Relaxed structures: NbW2MoCo8

One point defect at a time was put into NbW2MoCo8: Co vacancy (site 1 of 2); Co vacancy (site 2 of 2). The perfect cell has 24 atoms. Its lattice was held, and the atoms relaxed.

A neutral Co vacancy (site 1 of 2) in NbW2MoCo8 (P-4m2), 24-atom cell, spin-polarized, relaxed in r2SCAN:
23
Lattice="4.7316 4.7316 0 -4.7316 4.7316 0 -4.7316 0 6.7047" pbc="T T T"
Mo -4.732 4.729 0.033
Co -2.33 3.549 0.827
Co 2.33 3.549 0.827
Co -2.364 5.911 0.833
Co 2.364 5.911 0.833
W 0 2.397 1.649
W 0 7.129 1.569
Co -5.915 4.72 2.533
Co -3.548 4.72 2.533
Co -1.157 4.812 2.562
Co 1.157 4.812 2.562
Nb -2.352 2.37 3.348
Nb -2.38 7.102 3.348
Co -4.732 3.434 4.161
Co -4.732 5.921 4.193
Co 0 3.716 4.256
W -7.053 4.711 5.102
W -2.41 4.711 5.102
Co -5.89 2.269 5.812
Co -3.573 2.269 5.812
Co -5.918 7.108 5.848
Co -3.545 7.108 5.848
Mo -4.732 4.697 6.676

A neutral Co vacancy (site 1 of 2) in NbW2MoCo8 (P-4m2), 24-atom cell, spin-polarized, relaxed in PBEsol:
23
Lattice="4.6416 4.6416 0 -4.6416 4.6416 0 -4.6416 0 6.566" pbc="T T T"
Mo 0 4.686 0.067
Co -2.304 5.764 0.778
Co 2.304 5.764 0.778
Co -2.14 3.455 0.858
Co 2.14 3.455 0.858
W 0 2.178 1.484
W 0 7.029 1.566
Co -5.811 4.606 2.427
Co -3.472 4.606 2.427
Co -1.125 4.821 2.59
Co 1.125 4.821 2.59
Nb -2.26 2.327 3.28
Nb -2.382 6.969 3.28
Co -4.642 3.401 4.054
Co 0 3.597 4.113
Co -4.642 5.805 4.102
W -6.881 4.628 5.043
W -2.402 4.628 5.043
Co -5.773 2.201 5.638
Co -3.51 2.201 5.638
Co -5.809 7.036 5.766
Co -3.475 7.036 5.766
Mo -4.642 9.235 6.541

A neutral Co vacancy (site 2 of 2) in NbW2MoCo8 (P-4m2), 24-atom cell, spin-polarized, relaxed in r2SCAN:
23
Lattice="4.7316 4.7316 0 -4.7316 4.7316 0 -4.7316 0 6.7047" pbc="T T T"
Co 2.366 3.548 0.827
Co -2.366 5.779 0.78
Co 2.366 6.026 0.866
W 0.021 2.354 1.632
W -0.021 7.086 1.632
Co -3.535 4.65 2.446
Co -1.196 4.65 2.446
Co -5.905 4.741 2.485
Co 1.173 4.741 2.485
Nb -2.366 7.058 3.32
Nb -2.366 2.37 3.383
Co -4.731 3.554 4.194
Co 0 3.554 4.194
Co -4.7 5.909 4.204
Co -0.032 5.909 4.204
W -7.097 4.723 5.04
W -2.366 4.775 5.122
Co -3.556 2.355 5.893
Co -5.934 2.461 5.941
Co -5.907 7.087 5.893
Co -3.529 7.193 5.941
Mo -4.714 4.74 6.698
Mo -0.017 4.74 6.698

A neutral Co vacancy (site 2 of 2) in NbW2MoCo8 (P-4m2), 24-atom cell, spin-polarized, relaxed in PBEsol:
23
Lattice="4.6416 4.6416 0 -4.6416 4.6416 0 -4.6416 0 6.566" pbc="T T T"
Co 2.321 3.514 0.792
Co -2.321 5.767 0.859
Co 2.321 5.898 0.888
W 0.067 2.298 1.553
W -0.067 6.94 1.553
Co -3.461 4.47 2.349
Co -1.181 4.47 2.349
Co -5.774 4.641 2.493
Co 1.133 4.641 2.493
Nb -2.321 2.27 3.26
Nb -2.321 7.008 3.308
Co -4.478 5.85 4.043
Co -0.164 5.85 4.043
Co -4.624 3.551 4.177
Co -0.018 3.551 4.177
W -6.962 4.65 5.022
W -2.321 4.599 4.959
Co -3.494 2.24 5.724
Co -5.789 6.882 5.724
Co -5.826 2.443 5.862
Co -3.458 7.085 5.862
Mo -4.587 4.647 6.524
Mo -0.054 4.647 6.524
